Relaxed structures: PtNi5Se8

One point defect at a time was put into PtNi5Se8: Ni vacancy (4-fold site); Ni vacancy (6-fold site); Se interstitial. The perfect cell has 28 atoms. Its lattice was held, and the atoms relaxed.

PtNi5Se8 (I-4m2), relaxed in r2SCAN (VASP):
{"group": "I-4m2", "cell": {"a": 7.096, "c": 10.035}, "sites": [["Ni", "2a", 0, 0, 0], ["Ni", "8i", 0, 0.2522, 0.3739], ["Pt", "2d", 0, 0.5, 0.75], ["Se", "8i", 0, 0.2235, 0.6116], ["Se", "8i", 0, 0.2665, 0.1333]]}

PtNi5Se8 (I-4m2), relaxed in PBEsol (VASP):
{"group": "I-4m2", "cell": {"a": 7.04, "c": 9.956}, "sites": [["Ni", "2a", 0, 0, 0], ["Ni", "8i", 0, 0.2527, 0.3736], ["Pt", "2d", 0, 0.5, 0.75], ["Se", "8i", 0, 0.2223, 0.6112], ["Se", "8i", 0, 0.2671, 0.1334]]}

A neutral Ni vacancy (4-fold site) in PtNi5Se8 (I-4m2), 28-atom cell, relaxed in r2SCAN (VASP):
{"group": "P-4m2", "cell": {"a": 7.096, "c": 10.035}, "sites": [["Ni", "1c", 0.5, 0.5, 0.5], ["Ni", "4j", 0, 0.2562, 0.3762], ["Ni", "4k", 0.2477, 0.5, 0.1305], ["Pt", "2g", 0, 0.5, 0.7492], ["Se", "4j", 0, 0.2222, 0.6127], ["Se", "4j", 0, 0.276, 0.1397], ["Se", "4k", 0.2353, 0.5, 0.3702], ["Se", "4k", 0.2765, 0.5, 0.8894]]}

A neutral Ni vacancy (4-fold site) in PtNi5Se8 (I-4m2), 28-atom cell, relaxed in PBEsol (VASP):
{"group": "P-4m2", "cell": {"a": 7.04, "c": 9.956}, "sites": [["Ni", "1c", 0.5, 0.5, 0.5], ["Ni", "4j", 0, 0.2565, 0.3756], ["Ni", "4k", 0.2475, 0.5, 0.1303], ["Pt", "2g", 0, 0.5, 0.7495], ["Se", "4j", 0, 0.2211, 0.6122], ["Se", "4j", 0, 0.2748, 0.1388], ["Se", "4k", 0.2345, 0.5, 0.3695], ["Se", "4k", 0.2777, 0.5, 0.89]]}

A neutral Ni vacancy (6-fold site) in PtNi5Se8 (I-4m2), 28-atom cell, relaxed in r2SCAN (VASP):
27
Lattice="5.0177 0 5.0177 5.0177 0 -5.0177 0 10.0354 0" pbc="T T T"
Se 3.934 6.162 -3.886
Ni 3.8 3.774 -3.724
Ni 3.751 1.263 -1.267
Se 3.71 3.688 -1.307
Se 6.348 6.33 -1.329
Ni 6.251 8.739 -1.317
Ni 1.294 3.774 -1.218
Se 3.859 8.901 -1.159
Se 6.135 1.109 -1.13
Se 1.132 6.162 -1.084
Ni 5.062 5.043 0.044
Se 3.887 1.109 1.118
Se 6.106 8.899 1.088
Se 1.167 3.929 1.167
Ni 3.701 8.739 1.233
Ni 6.275 1.258 1.257
Se 8.688 1.347 1.335
Se 3.688 6.33 1.331
Se 1.291 8.726 1.291
Se 6.389 3.676 1.371
Pt 2.527 2.526 2.527
Pt 7.498 7.486 2.48
Se 3.64 8.685 3.64
Se 6.352 1.347 3.67
Ni 3.747 6.28 3.747
Se 3.933 3.899 3.933
Ni 4.992 0.008 4.992

A neutral Ni vacancy (6-fold site) in PtNi5Se8 (I-4m2), 28-atom cell, relaxed in PBEsol (VASP):
27
Lattice="4.978 0 4.978 4.978 0 -4.978 0 9.956 0" pbc="T T T"
Se 3.95 6.138 -3.848
Ni 3.802 3.76 -3.671
Se 6.295 6.256 -1.352
Ni 3.716 1.254 -1.262
Se 3.695 3.659 -1.283
Ni 6.183 8.65 -1.343
Ni 1.307 3.76 -1.176
Se 3.816 8.829 -1.162
Se 6.081 1.081 -1.127
Se 1.13 6.138 -1.028
Ni 5.04 4.994 0.062
Se 6.028 8.822 1.05
Se 3.851 1.081 1.103
Ni 6.224 1.247 1.246
Se 1.197 3.947 1.197
Se 1.242 8.618 1.242
Ni 3.635 8.65 1.205
Se 8.617 1.353 1.324
Se 3.626 6.256 1.317
Se 6.365 3.649 1.387
Pt 7.414 7.429 2.436
Pt 2.535 2.5 2.535
Se 6.302 1.353 3.639
Se 3.589 8.608 3.589
Ni 3.719 6.235 3.719
Se 3.928 3.886 3.928
Ni 4.926 0.015 4.926

A neutral Se interstitial in PtNi5Se8 (I-4m2), 28-atom cell, relaxed in r2SCAN (VASP):
29
Lattice="5.0177 0 5.0177 5.0177 0 -5.0177 0 10.0354 0" pbc="T T T"
Ni 6.153 6.368 -3.787
Ni 3.851 3.646 -3.657
Se 6.246 8.788 -3.665
Se 3.639 1.173 -3.372
Pt 7.42 2.691 -2.34
Se 1.522 1.285 -1.27
Se 3.739 3.724 -1.25
Ni 1.348 3.752 -1.328
Se 6.292 6.369 -1.34
Se 8.629 8.777 -1.293
Ni 6.229 8.777 -1.235
Ni 3.825 1.27 -1.062
Se 3.85 8.91 -1.081
Se 6.12 1.106 -1.035
Se 9.107 2.443 -0.637
Ni 9.953 0.156 0.026
Ni 4.999 5.078 0.18
Se 8.841 6.043 0.974
Se 1.107 3.967 1.097
Se 3.515 6.635 1.17
Se 6.084 8.908 1.164
Se 3.922 1.204 1.259
Se 6.567 3.628 1.281
Ni 3.665 8.934 1.32
Ni 6.303 1.234 1.359
Pt 7.564 7.49 2.434
Se 4.109 4.407 2.474
Ni 3.715 6.407 3.616
Se 6.12 6.21 3.865

A neutral Se interstitial in PtNi5Se8 (I-4m2), 28-atom cell, relaxed in PBEsol (VASP):
29
Lattice="4.978 0 4.978 4.978 0 -4.978 0 9.956 0" pbc="T T T"
Ni 6.087 6.331 -3.754
Ni 3.833 3.622 -3.619
Se 6.195 8.719 -3.625
Se 3.612 1.155 -3.328
Pt 7.374 2.662 -2.33
Se 1.52 1.264 -1.26
Se 6.243 6.311 -1.338
Se 8.558 8.703 -1.274
Se 3.684 3.696 -1.247
Ni 6.182 8.696 -1.226
Se 3.822 8.848 -1.067
Se 6.092 1.091 -1.01
Ni 3.811 1.284 -1.035
Se 9.077 2.436 -0.624
Ni 9.875 0.15 0.022
Ni 4.956 5.034 0.166
Se 8.756 5.99 0.959
Se 1.111 3.956 1.088
Se 3.462 6.593 1.126
Se 6.023 8.835 1.149
Se 6.518 3.587 1.241
Se 3.901 1.199 1.265
Ni 3.626 8.872 1.326
Ni 6.259 1.219 1.36
Se 4.108 4.385 2.426
Pt 7.497 7.43 2.428
Ni 3.679 6.354 3.58
Ni 6.277 3.707 3.652
Se 6.053 6.15 3.843
